Relaxed structures: Ni3Cl5Br

Sheets with different numbers of layers were taken from layered Ni3Cl5Br, stacked as in the bulk. Each sheet stands free in vacuum, and its atoms and in-plane lattice relaxed.

A sheet of Ni3Cl5Br (Cm), 1 layer, spin-polarized, relaxed in rev-vdW-DF2 (VASP):
9
Lattice="9.1893 -0.0002 0 -0.6582 3.4153 0 0 0 15.7745" pbc="T T F"
Br 0.651 1.897 6.458
Cl 3.977 0.766 6.661
Cl 6.529 3.029 6.677
Ni 2.651 2.282 7.945
Ni 8.505 3.41 7.947
Ni 5.906 1.138 7.997
Cl 1.961 0.378 9.216
Cl 7.884 1.519 9.275
Cl 4.591 2.656 9.299

A sheet of Ni3Cl5Br (Cm), 2 layers, spin-polarized, relaxed in rev-vdW-DF2 (VASP):
18
Lattice="9.1936 -0.0001 0 -0.6584 3.4168 0 0 0 21.5289" pbc="T T F"
Br 0.65 1.897 6.432
Cl 3.974 0.766 6.628
Cl 6.534 3.031 6.644
Ni 2.647 2.282 7.916
Ni 8.51 3.412 7.921
Ni 5.909 1.139 7.96
Cl 1.962 0.378 9.194
Cl 7.889 1.52 9.243
Cl 4.588 2.656 9.254
Br 5.902 1.137 12.274
Cl 0.032 0.006 12.436
Cl 2.594 2.272 12.447
Ni 7.906 1.524 13.735
Ni 4.563 2.651 13.747
Ni 1.966 0.379 13.765
Cl 6.561 3.036 15.012
Cl 3.934 0.758 15.063
Cl 0.656 1.898 15.071
